Trigonal LiSmSe2 from first principles

This crystal was derived from NaSmSe2 (R-3m) by replacing Na by Li.

We optimised the atoms and lattice with plane-wave PBEsol in VASP, keeping the symmetry. We then ran r2SCAN+SOC (VASP) on the result. For comparison we relaxed it with the machine-learned potential PET-OMat-S.

Computing times, on virtual CPUs of a shared Intel Xeon server
Method | k-points | One run
PBEsol (VASP) | 11×11×11 | 94 s on 6 CPUs
r2SCAN+SOC (VASP) | 11×11×11 | 32 min on 12 CPUs
mBEEF (VASP) | 11×11×11 | 61 min on 2 CPUs
r2SCAN (VASP) | 11×11×11 | 5.3 min on 16 CPUs
PET-OMat-S | n/a | under 1 s on 1 CPU
One run is the wall time to compute the 4-atom cell from scratch, at fixed geometry with those k-points, plus any analysis of its bands, orbitals and charges, which differs between methods.

PBEsol: Without U the 4f levels lie too near the Fermi level. r2SCAN+SOC: Without U the 4f levels lie too near the Fermi level; the spins' axis needn't be the easy one; such a functional's orbital moments tend to be too small, by 30 to 50% in metallic Fe and Co and several times over in CoO; the orbital moments and any gap depend on which of an open shell's states the run finds, which needn't be the lowest. Bulk LiSmSe2 was computed with parallel spins. At its relaxed geometry under PBEsol, one antiparallel start ends about 40 meV per magnetic atom higher, and no other order was tried.

The crystal is trigonal (R-3m). Its primitive cell in fractional coordinates:
a, b, c = 4.122, 4.122, 6.723 Å; α, β, γ = 107.85°, 107.85°, 60°
Li 0 0 0
Se 0.253 0.253 0.759
Se 0.747 0.747 0.241
Sm 0.5 0.5 0.5

Method | Formation energy (eV/atom) | Spin moment per atom (μB) | Volume per atom (Å³) | Bulk modulus (GPa)
PBEsol | −1.548 | 1.25 | 23.13 | n/a
r2SCAN+SOC | n/a | 1.25 | n/a | n/a
PET-OMat-S | −1.681 | n/a | 24.36 | 40

It has no band gap in PBEsol, and the states at the Fermi level are mainly Sm f. The hybrid HSE06 in the program VASP has no result, as it failed a test of convergence.

At 0 K, PET-OMat-S finds no imaginary vibration in a supercell of 32 atoms.